Relaxed structures: TiAuZn2

The outermost plane of Zn on both faces of a (110) film of TiAuZn2 was replaced by Mg, Ag or Cd. The film has 16 atoms in its cell. They relaxed, at the in-plane lattice that an earlier step gave it.

A (110) film of TiAuZn2, about 9 Å thick, relaxed in PBEsol:
16
Lattice="6.2244 0 0 0 4.4013 0 0 0 19.602" pbc="T T F"
Zn 1.495 0 6.043
Au 4.542 0 6.528
Zn 0.139 2.201 6.572
Ti 3 2.201 6.648
Ti 0.122 0 8.457
Zn 3.05 0 8.656
Zn 4.681 2.201 8.753
Au 1.645 2.201 8.938
Au 4.757 0 10.664
Zn 1.568 0 10.849
Zn 6.162 2.201 10.946
Ti 3.234 2.201 11.145
Zn 3.251 0 13.03
Ti 6.112 0 12.954
Au 1.429 2.201 13.074
Zn 4.607 2.201 13.559

A (110) film of TiAuZn2, about 9 Å thick, with Mg for the outermost Zn, relaxed in PBEsol:
16
Lattice="6.2244 0 0 0 4.4013 0 0 0 20.5145" pbc="T T F"
Mg 1.383 0 6.112
Au 4.597 0 6.938
Zn 0.013 2.201 7.086
Ti 3.161 2.201 7.137
Ti 0.08 0 8.969
Zn 3.099 0 9.079
Au 1.628 2.201 9.297
Zn 4.712 2.201 9.296
Zn 1.599 0 11.219
Au 4.74 0 11.217
Zn 6.211 2.201 11.435
Ti 3.192 2.201 11.546
Ti 0.049 0 13.377
Zn 3.125 0 13.429
Au 1.485 2.201 13.576
Mg 4.496 2.201 14.403

A (110) film of TiAuZn2, about 9 Å thick, with Ag for the outermost Zn, spin-polarized, relaxed in PBEsol:
16
Lattice="6.2244 0 0 0 4.4013 0 0 0 20.5145" pbc="T T F"
Ag 1.47 0 6.44
Au 4.576 0 6.953
Ti 3.056 2.201 7.095
Zn 6.206 2.201 7.077
Ti 0.142 0 8.909
Zn 3.104 0 9.113
Au 1.666 2.201 9.344
Zn 4.678 2.201 9.257
Au 4.779 0 11.171
Zn 1.566 0 11.258
Zn 6.217 2.201 11.402
Ti 3.254 2.201 11.605
Zn 3.093 0 13.438
Ti 6.168 0 13.42
Au 1.464 2.201 13.562
Ag 4.582 2.201 14.074

A (110) film of TiAuZn2, about 9 Å thick, with Cd for the outermost Zn, relaxed in PBEsol:
16
Lattice="6.2244 0 0 0 4.4013 0 0 0 20.5145" pbc="T T F"
Cd 1.456 0 6.175
Au 4.577 0 6.996
Zn 0.037 2.201 7.043
Ti 3.094 2.201 7.102
Ti 0.097 0 8.969
Zn 3.088 0 9.133
Zn 4.688 2.201 9.24
Au 1.636 2.201 9.302
Au 4.748 0 11.213
Zn 1.576 0 11.275
Zn 6.2 2.201 11.382
Ti 3.209 2.201 11.545
Ti 6.206 0 13.413
Zn 3.149 0 13.471
Au 1.465 2.201 13.518
Cd 4.568 2.201 14.339
